Relaxed structures: NiTiO3

Biaxial strain was applied to NiTiO3 in the (0001) plane. Positive strain is tensile. The atoms and the rest of the lattice relaxed, so that the only stress is the imposed one.

NiTiO3 (R-3), -2.4% biaxial strain in the (0001) plane, spin-polarized, relaxed in PBE (VASP):
{"group": "R-3", "cell": {"a": 4.944, "c": 14.134}, "sites": [["Ni", "6c", 0, 0, 0.3468], ["O", "18f", 0.0097, 0.3139, 0.7528], ["Ti", "6c", 0, 0, 0.1441]]}

NiTiO3 (R-3), -1.2% biaxial strain in the (0001) plane, spin-polarized, relaxed in PBE (VASP):
{"group": "R-3", "cell": {"a": 5.005, "c": 13.975}, "sites": [["Ni", "6c", 0, 0, 0.3478], ["O", "18f", 0.0116, 0.6973, 0.7527], ["Ti", "6c", 0, 0, 0.1438]]}

NiTiO3 (R-3), +1.2% biaxial strain in the (0001) plane, spin-polarized, relaxed in PBE (VASP):
{"group": "R-3", "cell": {"a": 5.126, "c": 13.678}, "sites": [["Ni", "6c", 0, 0, 0.3493], ["O", "18f", 0.0149, 0.315, 0.7525], ["Ti", "6c", 0, 0, 0.1431]]}

NiTiO3 (R-3), +2.4% biaxial strain in the (0001) plane, spin-polarized, relaxed in PBE (VASP):
{"group": "R-3", "cell": {"a": 5.187, "c": 13.539}, "sites": [["Ni", "6c", 0, 0, 0.35], ["O", "18f", 0.0165, 0.3154, 0.7524], ["Ti", "6c", 0, 0, 0.1428]]}

NiTiO3 (R-3), +2.4% biaxial strain in the (0001) plane, other dimensions held, spin-polarized, relaxed in PBE (VASP):
{"group": "R-3", "cell": {"a": 5.187, "c": 13.824}, "sites": [["Ni", "6c", 0, 0, 0.3489], ["O", "18f", 0.0172, 0.3683, 0.4195], ["Ti", "6c", 0, 0, 0.1427]]}
